Relaxed structures: HfTi2Ni3Sn3

A uniaxial stress strained HfTi2Ni3Sn3 along [001]. Positive strain is tensile. The atoms and the rest of the lattice relaxed, so that the only stress is the imposed one.

HfTi2Ni3Sn3 (Imm2), -0.8% uniaxial strain along [001], relaxed in PBE (VASP):
{"group": "Imm2", "cell": {"a": 4.257, "b": 12.764, "c": 5.966}, "sites": [["Hf", "2a", 0, 0, 0.9982], ["Ni", "2b", 0, 0.5, 0.2441], ["Ni", "4d", 0, 0.1684, 0.2523], ["Sn", "2a", 0, 0, 0.4972], ["Sn", "4d", 0, 0.3306, 0.5019], ["Ti", "4d", 0, 0.334, 0.001]]}

HfTi2Ni3Sn3 (Imm2), +0.8% uniaxial strain along [001], relaxed in PBE (VASP):
{"group": "Imm2", "cell": {"a": 4.24, "b": 12.713, "c": 6.062}, "sites": [["Hf", "2a", 0, 0, 0.0017], ["Ni", "2b", 0, 0.5, 0.7556], ["Ni", "4d", 0, 0.1683, 0.7478], ["Sn", "2a", 0, 0, 0.5028], ["Sn", "4d", 0, 0.3303, 0.498], ["Ti", "4d", 0, 0.3341, 0.9991]]}

HfTi2Ni3Sn3 (Imm2), +1.6% uniaxial strain along [001], relaxed in PBE (VASP):
{"group": "Imm2", "cell": {"a": 4.232, "b": 12.689, "c": 6.11}, "sites": [["Hf", "2a", 0, 0, 0.0016], ["Ni", "2b", 0, 0.5, 0.7555], ["Ni", "4d", 0, 0.1683, 0.7479], ["Sn", "2a", 0, 0, 0.5028], ["Sn", "4d", 0, 0.3302, 0.498], ["Ti", "4d", 0, 0.3342, 0.9991]]}

HfTi2Ni3Sn3 (Imm2), +1.6% uniaxial strain along [001], other dimensions held, relaxed in PBE (VASP):
{"group": "Imm2", "cell": {"a": 4.249, "b": 12.738, "c": 6.11}, "sites": [["Hf", "2a", 0, 0, 0.9984], ["Ni", "2b", 0, 0.5, 0.2445], ["Ni", "4d", 0, 0.1683, 0.2521], ["Sn", "2a", 0, 0, 0.4973], ["Sn", "4d", 0, 0.3302, 0.5019], ["Ti", "4d", 0, 0.3341, 0.0009]]}
